Relaxed structures: Ge5SiN8

Biaxial strain was applied to Ge5SiN8 in the (111) plane. Positive strain is tensile. The atoms and the rest of the lattice relaxed, so that the only stress is the imposed one.

Ge5SiN8 (F-43m), +1% biaxial strain in the (111) plane, relaxed in PBE (VASP):
{"group": "R3m", "cell": {"a": 5.873, "c": 14.207}, "sites": [["Ge", "3a", 0, 0, 0.4995], ["Ge", "3a", 0, 0, 0.875], ["Ge", "9b", 0.0003, 0.5002, 0.375], ["N", "3a", 0, 0, 0.1216], ["N", "3a", 0, 0, 0.6331], ["N", "9b", 0.009, 0.5045, 0.6263], ["N", "9b", 0.1778, 0.3555, 0.4556], ["Si", "3a", 0, 0, 0.2502]]}

Ge5SiN8 (F-43m), +2% biaxial strain in the (111) plane, relaxed in PBE (VASP):
{"group": "R3m", "cell": {"a": 5.931, "c": 14.168}, "sites": [["Ge", "3a", 0, 0, 0.125], ["Ge", "3a", 0, 0, 0.5009], ["Ge", "9b", 0.1669, 0.3338, 0.9584], ["N", "3a", 0, 0, 0.3669], ["N", "3a", 0, 0, 0.8785], ["N", "9b", 0.0228, 0.5114, 0.8779], ["N", "9b", 0.1712, 0.3425, 0.7068], ["Si", "3a", 0, 0, 0.7496]]}

Ge5SiN8 (F-43m), +3% biaxial strain in the (111) plane, relaxed in PBE (VASP):
{"group": "R3m", "cell": {"a": 5.989, "c": 14.132}, "sites": [["Ge", "3a", 0, 0, 0.125], ["Ge", "3a", 0, 0, 0.5013], ["Ge", "9b", 0.167, 0.334, 0.9584], ["N", "3a", 0, 0, 0.3669], ["N", "3a", 0, 0, 0.8785], ["N", "9b", 0.0234, 0.5117, 0.878], ["N", "9b", 0.1713, 0.3427, 0.7066], ["Si", "3a", 0, 0, 0.7495]]}

Ge5SiN8 (F-43m), +3% biaxial strain in the (111) plane, other dimensions held, relaxed in PBE (VASP):
{"group": "R3m", "cell": {"a": 5.989, "c": 14.244}, "sites": [["Ge", "3a", 0, 0, 0.125], ["Ge", "3a", 0, 0, 0.501], ["Ge", "9b", 0.167, 0.334, 0.9584], ["N", "3a", 0, 0, 0.3668], ["N", "3a", 0, 0, 0.8785], ["N", "9b", 0.0236, 0.5118, 0.878], ["N", "9b", 0.1715, 0.343, 0.7066], ["Si", "3a", 0, 0, 0.7497]]}
